Tetragonal CeAsP from first principles

This crystal was built from CeAsS (P4/nmm) by replacing S by P.

How was it computed?
PBE: plane-wave DFT (VASP), gave the structure
MACE-MPA-0: machine-learned potential, relaxed for itself
r2SCAN: meta-GGA DFT (VASP), at the PBE geometry

Computing times, on virtual CPUs of a shared server
Method | k-points | Work | Runs | Total CPU time
PBE (VASP) | 10×10×5 | 3 cells of 6 atoms, relaxed | 20 | 1.7 h
r2SCAN (VASP) | 10×10×5 | 3 cells of 6 atoms, fixed geometry | 12 | 2.3 h
MACE-MPA-0 | n/a | 3 cells of 6 atoms, relaxed, some with phonons and elastic constants | 56 | 0.4 min
This crystal was computed as one of a series. A total includes any relaxation, mostly from another method's geometry, and further runs for band edges, spin states, other properties or references, whose cells and meshes can differ.

The density of states is a broadened average over interpolated bands, and can be 20% or more from the value at the Fermi level itself. The formation energy's elemental references include orthorhombic P.

Where are the atoms?
Tetragonal, P4/nmm (No. 129, origin choice 1), with a = 3.980 Å, c = 8.200 Å
P 2c (0, 1/2, 0.356)
As 2a (0, 0, 0)
Ce 2c (1/2, 0, 0.297)

What is known of its stability?
At 0 K, MACE-MPA-0 finds it unstable, with imaginary vibration at the zone centre (down to 74i cm⁻¹).

What does the calculation predict?
Property | PBE | MACE-MPA-0 | r2SCAN
Formation energy (eV/atom) | −1.025 | −1.035 | n/a
Volume per atom (Å³) | 21.64 | 21.54 | n/a
Density of states at E_F (states/eV per atom) | 0.55 | n/a | 0.45

It has no band gap in PBE, and the states at the Fermi level are mainly Ce f. With 14×14×6 k-points in place of 10×10×5, PBE gives a density of states at E_F of 0.49 states/eV per atom.